Relaxed structures: Mn

Films of Mn with (110) faces were cut to different thicknesses. Each has the bulk's composition, and bare surfaces. The in-plane lattice was held at the bulk's, and all atoms relaxed.

The (110) surface of Mn (Fm-3m), 5.0 Å film, relaxed in PBE (VASP) (doubtful):
4
Lattice="2.4758 0 0 0 3.5013 0 0 0 16.7211" pbc="T T F"
Mn 1.238 1.751 6.693
Mn 0 0 7.712
Mn 1.238 1.751 9.009
Mn 0 0 10.028

The (110) surface of Mn (Fm-3m), 8.7 Å film, relaxed in PBE (VASP) (doubtful):
7
Lattice="2.4758 0 0 0 3.5013 0 0 0 20.4423" pbc="T T F"
Mn 1.238 1.751 6.686
Mn 0 0 7.69
Mn 1.238 1.751 8.941
Mn 0 0 10.221
Mn 1.238 1.751 11.502
Mn 0 0 12.752
Mn 1.238 1.751 13.756

The (110) surface of Mn (Fm-3m), 12.4 Å film, relaxed in PBE (VASP) (doubtful):
10
Lattice="2.4758 0 0 0 3.5013 0 0 0 24.1634" pbc="T T F"
Mn 1.238 1.751 6.692
Mn 0 0 7.697
Mn 1.238 1.751 8.961
Mn 0 0 10.223
Mn 1.238 1.751 11.479
Mn 0 0 12.685
Mn 1.238 1.751 13.941
Mn 0 0 15.202
Mn 1.238 1.751 16.466
Mn 0 0 17.471

The (110) surface of Mn (Fm-3m), 16.1 Å film, relaxed in PBE (VASP) (doubtful):
13
Lattice="2.4758 0 0 0 3.5013 0 0 0 27.8846" pbc="T T F"
Mn 1.238 1.751 6.691
Mn 0 0 7.701
Mn 1.238 1.751 8.963
Mn 0 0 10.217
Mn 1.238 1.751 11.48
Mn 0 0 12.704
Mn 1.238 1.751 13.942
Mn 0 0 15.181
Mn 1.238 1.751 16.405
Mn 0 0 17.667
Mn 1.238 1.751 18.922
Mn 0 0 20.184
Mn 1.238 1.751 21.194
